Trigonal YScAl2As4 from first principles

YScAl2As4 was built from YScIn2N4 (R3m; itself made from ScN by substitution) by rearranging the Sc and Y atoms into a pattern of space group R-3m, then replacing In by Al, then replacing N by As.

VASP relaxed the cell in PBEsol, with PBE PAW potentials (Al, Sc_sv, As, Y_sv), a 520 eV cutoff, Gaussian smearing of 0.1 eV. That geometry also served for r2SCAN (VASP). A copy was also relaxed with the machine-learned potential PET-OMAD-S.

Computing times, on virtual CPUs of a shared server
Method | k-points | One run
PBEsol (VASP) | 5×5×5 | 2.7 min on 4 CPUs
r2SCAN (VASP) | 5×5×5 | 31 min on 4 CPUs
PET-OMAD-S | n/a | under 1 s on 1 CPU
One run is the wall time to compute the 16-atom cell from scratch, at fixed geometry with those k-points, plus any analysis of its bands, orbitals and charges, which differs between methods.

A machine-learned potential finds that this structure, once disturbed, distorts and gains at least 45 meV per atom. The density of states is a broadened average over interpolated bands, and can be 20% or more from the value at the Fermi level itself.

The crystal is trigonal (R-3m). Its primitive cell in extended XYZ format, in Å:
16
Lattice="-1.9114 3.3107 0 3.8229 0 0 0 -2.2072 -25.2282" pbc="T T T"
As 1.911 1.104 -1.756
As 0 0 -14.349
As 1.911 -1.104 -17.291
As 0 0 -4.676
As 1.911 1.104 -20.232
As 0 2.207 -7.597
As 1.911 1.104 -11.172
As 0 0 -23.409
Sc 1.911 -1.104 -21.862
Sc 1.911 -1.104 -12.719
Y 0 0 -9.414
Y 1.911 1.104 -25.167
Al 1.911 1.104 -15.777
Al 0 2.207 -3.135
Al 1.911 1.104 -6.218
Al 0 0 -18.804

Property | PBEsol | PET-OMAD-S | r2SCAN
Formation energy (eV/atom) | −0.794 | −0.813 | n/a
Volume per atom (Å³) | 19.96 | 19.94 | n/a
Bulk modulus (GPa) | n/a | 86 | n/a
Density of states within 0.4 eV of E_F (states/eV per atom) | 0.28 | n/a | 0.20

It has no band gap in PBEsol.

At 0 K, PET-OMAD-S finds a vibration that is very soft or unstable.